Relaxed structures: NbO2

Biaxial strain was applied to NbO2 in the (001) plane. Positive strain is tensile. The atoms and the rest of the lattice relaxed, so that the only stress is the imposed one.

NbO2 (I41/amd), -3% biaxial strain in the (001) plane, relaxed in r2SCAN (VASP):
{"group": "I4_1/amd", "origin": 2, "cell": {"a": 3.892, "c": 8.895}, "sites": [["Nb", "4a", 0, 0.25, 0.875], ["O", "8e", 0, 0.25, 0.1199]]}

NbO2 (I41/amd), +1.5% biaxial strain in the (001) plane, relaxed in r2SCAN (VASP):
{"group": "I4_1/amd", "origin": 2, "cell": {"a": 4.073, "c": 8.761}, "sites": [["Nb", "4a", 0, 0.25, 0.875], ["O", "8e", 0, 0.25, 0.1189]]}

NbO2 (I41/amd), +3% biaxial strain in the (001) plane, relaxed in r2SCAN (VASP):
{"group": "I4_1/amd", "origin": 2, "cell": {"a": 4.133, "c": 8.718}, "sites": [["Nb", "4a", 0, 0.25, 0.875], ["O", "8e", 0, 0.25, 0.1183]]}

NbO2 (I41/amd), +3% biaxial strain in the (001) plane, other dimensions held, relaxed in r2SCAN (VASP):
{"group": "I4_1/amd", "origin": 2, "cell": {"a": 4.133, "c": 8.804}, "sites": [["Nb", "4a", 0, 0.25, 0.875], ["O", "8e", 0, 0.25, 0.1169]]}
